Relaxed structures: Ga4Al2Sb2PN3

A uniaxial stress strained Ga4Al2Sb2PN3 along [001]. Positive strain is tensile. Indices refer to the conventional cell of the ordered crystal (Pm). The atoms and the rest of the lattice relaxed, so that the only stress is the imposed one.

Ga4Al2Sb2PN3 (Pm), relaxed in PBEsol:
{"group": "Pm", "cell": {"a": 6.994, "b": 3.335, "c": 9.369, "beta": 92.91}, "sites": [["Al", "1a", 0.3818, 0, 0.6375], ["Al", "1b", 0.7516, 0.5, 0.6379], ["Ga", "1a", 0.0157, 0, 0.0346], ["Ga", "1a", 0.643, 0, 0.3766], ["Ga", "1b", 0.2477, 0.5, 0.3546], ["Ga", "1b", 0.4491, 0.5, 0.9189], ["N", "1a", 0.3576, 0, 0.4364], ["N", "1b", 0.4991, 0.5, 0.7065], ["N", "1b", 0.7456, 0.5, 0.4444], ["P", "1b", 0.2188, 0.5, 0.1061], ["Sb", "1a", 0.0269, 0, 0.7534], ["Sb", "1a", 0.6631, 0, 0.093]]}

Ga4Al2Sb2PN3 (Pm), +0.8% uniaxial strain along [001], relaxed in PBEsol:
{"group": "Pm", "cell": {"a": 6.972, "b": 3.331, "c": 9.442, "beta": 93.12}, "sites": [["Al", "1a", 0.3809, 0, 0.6364], ["Al", "1b", 0.7519, 0.5, 0.6378], ["Ga", "1a", 0.0149, 0, 0.0355], ["Ga", "1a", 0.6444, 0, 0.3769], ["Ga", "1b", 0.2489, 0.5, 0.3531], ["Ga", "1b", 0.4483, 0.5, 0.9176], ["N", "1a", 0.3565, 0, 0.4362], ["N", "1b", 0.4988, 0.5, 0.7053], ["N", "1b", 0.7467, 0.5, 0.4455], ["P", "1b", 0.2197, 0.5, 0.1063], ["Sb", "1a", 0.0274, 0, 0.7553], ["Sb", "1a", 0.6617, 0, 0.0939]]}

Ga4Al2Sb2PN3 (Pm), +1.6% uniaxial strain along [001], relaxed in PBEsol:
{"group": "Pm", "cell": {"a": 6.951, "b": 3.327, "c": 9.517, "beta": 93.37}, "sites": [["Al", "1a", 0.3799, 0, 0.6354], ["Al", "1b", 0.7518, 0.5, 0.6377], ["Ga", "1a", 0.0149, 0, 0.036], ["Ga", "1a", 0.6453, 0, 0.3773], ["Ga", "1b", 0.2494, 0.5, 0.3518], ["Ga", "1b", 0.4479, 0.5, 0.9165], ["N", "1a", 0.3551, 0, 0.4362], ["N", "1b", 0.4983, 0.5, 0.7043], ["N", "1b", 0.7472, 0.5, 0.4466], ["P", "1b", 0.2211, 0.5, 0.1064], ["Sb", "1a", 0.0277, 0, 0.7569], ["Sb", "1a", 0.6613, 0, 0.0948]]}

Ga4Al2Sb2PN3 (Pm), +2.4% uniaxial strain along [001], relaxed in PBEsol:
{"group": "Pm", "cell": {"a": 6.931, "b": 3.324, "c": 9.592, "beta": 93.56}, "sites": [["Al", "1a", 0.3792, 0, 0.6344], ["Al", "1b", 0.7521, 0.5, 0.6376], ["Ga", "1a", 0.0137, 0, 0.0369], ["Ga", "1a", 0.6474, 0, 0.3776], ["Ga", "1b", 0.2513, 0.5, 0.3506], ["Ga", "1b", 0.4466, 0.5, 0.9153], ["N", "1a", 0.3542, 0, 0.4361], ["N", "1b", 0.498, 0.5, 0.7029], ["N", "1b", 0.7486, 0.5, 0.4476], ["P", "1b", 0.2214, 0.5, 0.1068], ["Sb", "1a", 0.0281, 0, 0.7586], ["Sb", "1a", 0.6594, 0, 0.0957]]}

Ga4Al2Sb2PN3 (Pm), +2.4% uniaxial strain along [001], other dimensions held, relaxed in PBEsol:
{"group": "Pm", "cell": {"a": 6.997, "b": 3.335, "c": 9.592, "beta": 92.99}, "sites": [["Al", "1a", 0.379, 0, 0.6347], ["Al", "1b", 0.7497, 0.5, 0.6378], ["Ga", "1a", 0.0153, 0, 0.036], ["Ga", "1a", 0.647, 0, 0.3779], ["Ga", "1b", 0.2547, 0.5, 0.3508], ["Ga", "1b", 0.449, 0.5, 0.9169], ["N", "1a", 0.3559, 0, 0.4361], ["N", "1b", 0.4964, 0.5, 0.7034], ["N", "1b", 0.7454, 0.5, 0.4479], ["P", "1b", 0.2204, 0.5, 0.1064], ["Sb", "1a", 0.0252, 0, 0.7568], ["Sb", "1a", 0.6618, 0, 0.0954]]}
